Computed properties of TiIr (P4/nmm)

TiIr was built from TiCu (P4/nmm) by replacing Cu by Ir.

VASP relaxed the cell in r2SCAN, with PBE PAW potentials (Ti_sv, Ir), a 500 eV cutoff, Gaussian smearing of 0.1 eV. That geometry also served for RPA@r2SCAN (VASP). A copy was also relaxed with PBEsol (VASP) and the machine-learned potential PET-OMAD-S.

Computing times, on virtual CPUs of a shared Intel Xeon server
Method | k-points | One run
r2SCAN (VASP) | 13×13×7 | not given
r2SCAN (GPAW) | 13×13×7 | 2.1 min on 4 CPUs
PBEsol (VASP) | 13×13×7 | not given
RPA@r2SCAN (VASP) | n/a | not given
PET-OMAD-S | n/a | under 1 s on 1 CPU
One run is the wall time to compute the 4-atom cell from scratch, at fixed geometry with those k-points, plus any analysis of its bands, orbitals and charges, which differs between methods. The RPA's time for a cell covers about twenty starts of its program, on the primitive cell and several k-meshes, which count as one run.

The cell's proportions changed by 22% as it relaxed. A machine-learned potential finds that this structure, once disturbed, distorts and gains at least 139 meV per atom. The RPA's numerical error is about 5 meV per atom in a crystal with a clear gap and 15 in one without, or at times three times that, so it doesn't resolve smaller differences. The density of states is a broadened average over interpolated bands, and can be 20% or more from the value at the Fermi level itself.

The crystal is tetragonal (P4/nmm). Its primitive cell in POSCAR format:
TiIr
1.0
3.4533 0 0
0 3.4533 0
0 0 5.3681
Ti Ir
2 2
Direct
0.5 0 0.1665
0 0.5 0.8335
0.5 0 0.6824
0 0.5 0.3176

Property | Method and value
Formation energy (eV/atom) | r2SCAN gives −0.673, PBEsol gives −0.542, RPA@r2SCAN gives −0.548, PET-OMAD-S gives −0.567
Volume per atom (Å³) | r2SCAN gives 16.00, PBEsol gives 15.60, PET-OMAD-S gives 15.58
Density of states within 0.4 eV of E_F (states/eV per atom) | r2SCAN gives 0.58, PBEsol gives 0.73

It has no band gap in r2SCAN, and the states at the Fermi level are mainly Ir d and Ti d.

At 0 K, PET-OMAD-S finds it unstable against strain.